Relaxed structures: Sn2Nb2O7

The amount of Ga in Sn2Nb2O7 was varied, by putting it in place of one Sn atom in cells of 44 and 22 atoms. In each cell the atoms and the lattice relaxed.

Sn2Nb2O7 (C2/m), relaxed in HSE06:
{"group": "C2/m", "cell": {"a": 8.013, "b": 7.365, "c": 5.427, "beta": 94.44}, "sites": [["Nb", "4i", 0.2414, 0, 0.4957], ["O", "2c", 0, 0, 0.5], ["O", "4i", 0.115, 0.5, 0.2047], ["O", "8j", 0.1993, 0.3157, 0.7016], ["Sn", "4g", 0, 0.2693, 0]]}

Ga substituting for Sn in Sn2Nb2O7 (C2/m), 12.5% Ga, spin-polarized, relaxed in HSE06:
44
Lattice="0.4425 -7.9306 -5.3072 -0.4425 -7.9306 5.3072 -7.5256 0 -5.3029" pbc="T T T"
Nb -5.373 -8.243 -8.052
O -5.795 -10.277 -7.01
O -5.808 -5.056 -6.869
O -4.405 -8.029 -6.402
Sn -7.502 -5.612 -5.378
Sn -3.542 -9.754 -5.305
Sn -3.542 -6.345 -5.305
Sn -7.47 -2.179 -5.303
O -6.654 -3.93 -4.278
O -6.652 -11.821 -4.214
O -2.678 -8.029 -4.208
O -5.069 -1.618 -3.86
O -5.319 -14.757 -3.702
O -5.196 -9.563 -3.676
O -5.314 -6.815 -3.739
O -1.275 -5.056 -3.741
O -1.288 -10.277 -3.6
Nb -5.832 -8.151 -2.682
O 0.221 -8.058 -2.654
O -3.724 -3.952 -2.68
Nb -5.639 -3.787 -2.658
Nb -1.834 -3.699 -2.727
O -3.801 -11.882 -2.623
Nb -1.886 -11.717 -2.645
Nb -5.692 -11.63 -2.576
Nb -1.71 -8.243 -2.558
O -2.212 -14.746 -1.564
O -2.207 -6.826 -1.601
O -6.167 -5.102 -1.597
O -2.329 -1.633 -1.627
O -6.34 -10.235 -1.547
O -2.457 -9.548 -1.443
O -0.874 -3.891 -1.089
O -0.872 -11.861 -1.025
O -4.855 -7.944 -1.045
Sn -0.056 -10.109 0
Ga -3.984 -9.383 0.002
Sn -3.984 -6.227 0.002
Sn -0.023 -13.542 0.075
O -3.113 -7.944 1.05
O -1.628 -10.235 1.551
O -1.801 -5.102 1.601
Nb -2.136 -8.151 2.686
O -0.221 -7.986 2.654

Ga substituting for Sn in Sn2Nb2O7 (C2/m), 12.5% Ga, spin-polarized, relaxed in PBEsol (doubtful: it relaxed to a cell whose proportions differ from the given one's by over 8%):
44
Lattice="0.3889 -7.0912 -5.3397 -0.3889 -7.0912 5.3397 -7.6365 0 -5.4201" pbc="T T T"
Nb -5.482 -7.299 -8.129
O -5.848 -9.292 -7.044
O -5.908 -4.76 -6.956
O -4.438 -7.066 -6.543
Sn -7.613 -12.371 -5.355
Sn -7.62 -8.934 -5.446
Sn -3.624 -8.768 -5.38
Sn -3.624 -5.339 -5.38
O -6.803 -10.623 -4.304
O -6.887 -3.576 -4.301
O -2.809 -7.066 -4.217
O -5.451 -13.016 -3.91
O -5.179 -1.552 -3.921
O -5.358 -8.408 -3.824
O -5.326 -5.687 -3.827
O -1.34 -4.76 -3.803
O -1.399 -9.292 -3.716
O -3.865 -10.687 -2.755
Nb -5.71 -3.61 -2.804
Nb -5.78 -10.491 -2.699
O 0.194 -7.21 -2.67
Nb -5.899 -7.047 -2.68
O -3.771 -3.596 -2.665
Nb -1.857 -3.4 -2.721
Nb -1.927 -10.701 -2.616
Nb -1.765 -7.299 -2.631
O -2.31 -12.778 -1.593
O -6.385 -9.1 -1.628
O -6.245 -4.93 -1.601
O -2.279 -1.317 -1.596
O -2.457 -8.643 -1.499
O -2.186 -5.925 -1.51
O -0.75 -10.667 -1.119
O -4.771 -7.098 -1.141
O -0.833 -3.532 -1.116
Sn -0.024 -5.28 -0.065
Ga -4.013 -8.536 -0.04
Sn -4.013 -5.348 -0.04
Sn -0.017 -1.843 0.026
O -3.255 -7.098 1.06
O -1.64 -9.1 1.547
O -1.781 -4.93 1.521
Nb -2.126 -7.047 2.6
O -0.194 -6.991 2.67

Ga substituting for Sn in Sn2Nb2O7 (C2/m), 12.5% Ga, spin-polarized, relaxed in r2SCAN (doubtful: it relaxed to a cell whose proportions differ from the given one's by over 8%):
44
Lattice="0.3977 -7.2916 -5.3662 -0.3977 -7.2916 5.3662 -7.6091 0 -5.4325" pbc="T T T"
Nb -5.454 -7.503 -8.169
O -5.852 -9.563 -7.142
O -5.907 -4.842 -6.987
O -4.458 -7.297 -6.526
Sn -3.606 -8.984 -5.399
Sn -3.606 -5.581 -5.399
Sn -7.573 -1.947 -5.427
Sn -7.601 -12.657 -5.35
O -6.804 -3.681 -4.369
O -6.747 -10.916 -4.326
O -2.754 -7.297 -4.272
O -5.148 -1.512 -3.955
O -5.373 -13.384 -3.838
O -5.284 -8.66 -3.77
O -5.301 -5.926 -3.822
O -1.304 -4.842 -3.811
O -1.36 -9.563 -3.657
Nb -5.707 -3.705 -2.791
O -3.838 -10.987 -2.729
Nb -5.753 -10.786 -2.69
O 0.199 -7.382 -2.683
Nb -5.875 -7.276 -2.701
O -3.771 -3.695 -2.704
Nb -1.856 -3.495 -2.742
Nb -1.902 -10.997 -2.641
Nb -1.758 -7.503 -2.629
O -2.325 -1.369 -1.662
O -2.308 -13.218 -1.611
O -6.385 -9.403 -1.623
O -2.237 -6.092 -1.594
O -6.268 -5.018 -1.633
O -2.462 -8.804 -1.477
O -0.805 -10.972 -1.064
O -4.818 -7.278 -1.098
O -0.862 -3.625 -1.106
Sn -0.008 -5.366 -0.083
Sn -0.036 -9.238 -0.005
Ga -4.003 -8.71 -0.033
Sn -4.003 -5.551 -0.033
O -3.188 -7.278 1.032
O -1.622 -9.403 1.557
O -1.739 -5.018 1.567
Nb -2.132 -7.276 2.635
O -0.199 -7.229 2.683

Ga substituting for Sn in Sn2Nb2O7 (C2/m), 25% Ga, spin-polarized, relaxed in HSE06:
22
Lattice="0 -7.3268 0 3.5908 3.6634 5.3702 -4.3703 3.6634 5.2953" pbc="T T T"
Sn 0 -5.403 0
Sn 0 -2.003 0
O -0.175 -0.055 2.623
Nb 1.757 -0.12 2.636
Nb -2.105 0.002 2.663
O 1.323 -2.265 3.632
O -2.664 -1.373 3.72
O -2.634 1.335 3.754
O 1.183 2.341 3.924
O -1.228 -3.628 4.256
O 2.767 -0.049 4.255
Sn -0.39 -1.906 5.333
Ga -0.39 2.284 5.333
O -3.547 -0.049 6.411
O 0.449 3.699 6.41
O -1.962 2.341 6.742
O 1.885 -1.373 6.945
O 1.855 1.335 6.911
O -2.103 -2.265 7.033
Nb -2.536 -0.12 8.029
O -0.605 -0.055 8.042
Nb 1.326 0.002 8.003

Ga substituting for Sn in Sn2Nb2O7 (C2/m), 25% Ga, spin-polarized, relaxed in PBEsol:
22
Lattice="0 -6.8883 0 3.6683 3.4442 5.3987 -4.3664 3.4442 5.2579" pbc="T T T"
Sn 0 -5.16 0
Sn 0 -1.77 0
O 0.758 -3.464 1.161
O -0.156 -0.054 2.586
Nb -2.095 0.001 2.571
Nb 1.788 -0.081 2.705
O -2.632 -1.354 3.741
O -2.605 1.339 3.747
O 1.36 -2.084 3.767
O 1.254 2.062 3.868
O -1.136 -3.42 4.238
Sn -0.349 -1.662 5.328
Ga -0.349 2.039 5.328
O 0.438 3.468 6.419
O -1.952 2.062 6.788
O -2.058 -2.084 6.89
O 1.934 -1.354 6.916
O 1.907 1.339 6.91
Nb -2.486 -0.081 7.952
O -0.542 -0.054 8.07
Nb 1.397 0.001 8.086
O -1.456 3.424 9.496

Ga substituting for Sn in Sn2Nb2O7 (C2/m), 25% Ga, spin-polarized, relaxed in r2SCAN:
22
Lattice="0 -7.1434 0 3.6372 3.5717 5.3981 -4.3635 3.5717 5.2806" pbc="T T T"
Sn 0 -5.301 0
Sn 0 -1.904 0
O -0.163 -0.052 2.618
Nb -2.101 0.004 2.621
Nb 1.779 -0.104 2.678
O 1.327 -2.191 3.702
O -2.667 -1.37 3.72
O -2.635 1.341 3.749
O 1.205 2.213 3.895
O -1.193 -3.538 4.272
O 2.827 -0.035 4.28
Sn -0.363 -1.802 5.339
Ga -0.363 2.188 5.339
O -3.554 -0.035 6.399
O 0.467 3.605 6.406
O -1.931 2.213 6.784
O 1.909 1.341 6.93
O -2.053 -2.191 6.977
O 1.94 -1.37 6.959
Nb -2.505 -0.104 8
O -0.563 -0.052 8.061
Nb 1.374 0.004 8.058
